Orthorhombic In2GaPSb2 from first principles

In2GaPSb2 was derived from In2AlAsSb2 (Imm2; itself made from InSb by substitution) by replacing As by P, then replacing Al by Ga.

Method
VASP relaxed the cell in PBEsol, with PBE PAW potentials (P, Ga_d, In_d, Sb), a 520 eV cutoff, Gaussian smearing of 0.1 eV. A copy was also relaxed with the machine-learned potential MACE-MPA-0.

Computing times, on virtual CPUs of a shared server
Method | k-points | One run
PBEsol (VASP) | 9×9×9 | 4 min on 2 CPUs
TPSS (VASP) | 9×9×9 | 4.7 min on 4 CPUs
MACE-MPA-0 | n/a | 1.5 s on 1 CPU
One run is the wall time to compute the 6-atom cell from scratch, at fixed geometry with those k-points, plus any analysis of its bands, orbitals and charges, which differs between methods.

The formation energy's elemental references include orthorhombic P.

Properties
Method | Formation energy (eV/atom) | Volume per atom (Å³) | Bulk modulus (GPa)
PBEsol | −0.084 | 29.32 | n/a
MACE-MPA-0 | −0.143 | 30.50 | 49

It has no band gap in PBEsol.

Stability
At 0 K, MACE-MPA-0 finds no imaginary vibration in a supercell of 24 atoms.

Structure
The crystal is orthorhombic (Imm2). Its primitive cell in extended XYZ format, in Å:
6
Lattice="0 -4.3336 0 -4.3677 0 0 2.1839 -2.1668 -9.2934" pbc="T T T"
Ga -2.184 -2.167 -3.294
P -2.184 -4.334 -4.509
In 0 -4.334 -0.064
In 0 -4.334 -5.912
Sb 0 -2.167 -7.651
Sb 0 -2.167 -1.803

Ga has 2 P at 2.48 and 2 Sb at 2.64 Å.